Trigonal Pb2Cd3SnSe6 from first principles

The starting structure is that of PbSe (Fm-3m), with 1/2 of the Pb replaced by Cd and 1/6 of the Pb replaced by Sn in one ordered arrangement.

Method
We optimised the atoms and lattice with plane-wave r2SCAN in VASP, keeping the symmetry. We then ran the hybrid HSE06 (VASP) on the result. For comparison we relaxed it with PBEsol (VASP).

Computing times, on virtual CPUs of a shared Intel Xeon server
Method | k-points | One run
r2SCAN (VASP) | 7×7×1 | 6.4 min on 1 CPU
PBEsol (VASP) | 7×7×1 | 2.2 min on 1 CPU
MS-PBEl (VASP) | 7×7×1 | 4 min on 1 CPU
LAK (VASP) | 7×7×1 | 7.2 min on 8 CPUs
M11 (VASP) | 4×4×1 | 4.9 min on 12 CPUs
HSE06 (VASP) | 4×4×1 | 3 min on 12 CPUs
One run is the wall time to compute the 12-atom cell from scratch, at fixed geometry with those k-points, plus any analysis of its bands, orbitals and charges, which differs between methods.

A machine-learned potential finds that this structure, once disturbed, distorts and gains at least 17 meV per atom. Spin-orbit coupling is left out of the properties listed below, though the crystal holds Pb. Optical values are for the mean permittivity over polarisations, from direct transitions, broadened by 0.1 eV or more, and lack excitons, local fields and phonons. They have a k-mesh of their own (10×10×2), which can leave them a few per cent off. For HSE06 they come from the transitions of r2SCAN, all moved by the difference between the direct gaps, which can jump by a few tenths of an eV where that gap changes its k-point or its bands. The onset of absorption is not the band gap. In tests on known crystals, it was typically 23% too low in PBEsol and 8% too low in r2SCAN, but 9% too high with the hybrid HSE06.

Structure
The crystal is trigonal (P3m1). Its primitive cell in extended XYZ format, in Å:
12
Lattice="4.1726 0 0 -2.0863 3.6136 0 0 0 20.4878" pbc="T T T"
Se 2.086 1.205 1.617
Se 0 0 5.361
Se 0 2.409 8.876
Se 2.086 1.205 12.025
Se 0 0 15.222
Se 0 2.409 18.359
Cd 0 0 10.457
Cd 0 2.409 13.625
Cd 2.086 1.205 16.8
Sn 2.086 1.205 7.119
Pb 0 0 20.232
Pb 0 2.409 3.478

Properties
Property | r2SCAN | HSE06 | PBEsol
Band gap (eV) | 0.15 | 0.40 | 0.00
Formation energy (eV/atom) | −0.611 | n/a | −0.486
Volume per atom (Å³) | 25.74 | n/a | 24.91
Onset of strong absorption (10 per μm), in eV | 1.39 | 1.50 | n/a
Reflectance at 589 nm (%) | 46.1 | 45.4 | 53.4

M11 typically makes a semiconductor's gap 4.2 eV too wide. The hybrid M11 in the program VASP disagrees on the band gap, giving 4.06 eV. LAK in the program VASP disagrees on the volume per atom, giving 27.55 Å³.

Stability
At 0 K, the machine-learned potential PET-OMAD-S finds no imaginary vibration in a supercell of 48 atoms.